Relaxed structures: W2C

A uniaxial stress strained W2C along [001]. Positive strain is tensile. The atoms and the rest of the lattice relaxed, so that the only stress is the imposed one.

W2C (Pbcn), -1.6% uniaxial strain along [001], relaxed in PBEsol:
{"group": "Pbcn", "cell": {"a": 4.749, "b": 6.057, "c": 5.1}, "sites": [["C", "4c", 0, 0.3782, 0.25], ["W", "8d", 0.2445, 0.1238, 0.0822]]}

W2C (Pbcn), -0.8% uniaxial strain along [001], relaxed in PBEsol:
{"group": "Pbcn", "cell": {"a": 4.727, "b": 6.053, "c": 5.142}, "sites": [["C", "4c", 0, 0.3783, 0.25], ["W", "8d", 0.2445, 0.1236, 0.0815]]}

W2C (Pbcn), +0.8% uniaxial strain along [001], relaxed in PBEsol:
{"group": "Pbcn", "cell": {"a": 4.692, "b": 6.041, "c": 5.224}, "sites": [["C", "4c", 0, 0.3783, 0.25], ["W", "8d", 0.2443, 0.1232, 0.0805]]}

W2C (Pbcn), +1.6% uniaxial strain along [001], relaxed in PBEsol:
{"group": "Pbcn", "cell": {"a": 4.676, "b": 6.034, "c": 5.266}, "sites": [["C", "4c", 0, 0.3783, 0.25], ["W", "8d", 0.2442, 0.123, 0.0801]]}

W2C (Pbcn), +1.6% uniaxial strain along [001], other dimensions held, relaxed in PBEsol:
{"group": "Pbcn", "cell": {"a": 4.709, "b": 6.048, "c": 5.266}, "sites": [["C", "4c", 0, 0.3782, 0.25], ["W", "8d", 0.2446, 0.1232, 0.0803]]}
